Relaxed structures: ZrMoN2

A uniaxial stress strained ZrMoN2 along [1-100]. Positive strain is tensile. Indices refer to the conventional cell of the ordered crystal (P-6m2). The atoms and the rest of the lattice relaxed, so that the only stress is the imposed one.

ZrMoN2 (P-6m2), -1% uniaxial strain along [1-100], relaxed in PBE (VASP):
{"group": "Amm2", "cell": {"a": 5.673, "b": 3.011, "c": 5.152}, "sites": [["Mo", "2b", 0.5, 0, 0.6662], ["N", "4c", 0.2733, 0, 0], ["Zr", "2a", 0, 0, 0.3338]]}

ZrMoN2 (P-6m2), -0.5% uniaxial strain along [1-100], relaxed in PBE (VASP):
{"group": "Amm2", "cell": {"a": 5.662, "b": 3.008, "c": 5.178}, "sites": [["Mo", "2b", 0.5, 0, 0.6664], ["N", "4c", 0.2729, 0, 0], ["Zr", "2a", 0, 0, 0.3336]]}

ZrMoN2 (P-6m2), +0.5% uniaxial strain along [1-100], relaxed in PBE (VASP):
{"group": "Amm2", "cell": {"a": 5.638, "b": 3.001, "c": 5.23}, "sites": [["Mo", "2b", 0.5, 0, 0.3331], ["N", "4c", 0.2721, 0, 0], ["Zr", "2a", 0, 0, 0.6669]]}

ZrMoN2 (P-6m2), +1% uniaxial strain along [1-100], relaxed in PBE (VASP):
{"group": "Amm2", "cell": {"a": 5.626, "b": 2.998, "c": 5.256}, "sites": [["Mo", "2b", 0.5, 0, 0.333], ["N", "4c", 0.2716, 0, 0.9999], ["Zr", "2a", 0, 0, 0.6672]]}

ZrMoN2 (P-6m2), +1% uniaxial strain along [1-100], other dimensions held, relaxed in PBE (VASP):
{"group": "Amm2", "cell": {"a": 5.65, "b": 3.004, "c": 5.256}, "sites": [["Mo", "2b", 0.5, 0, 0.3331], ["N", "4c", 0.2722, 0, 0], ["Zr", "2a", 0, 0, 0.667]]}
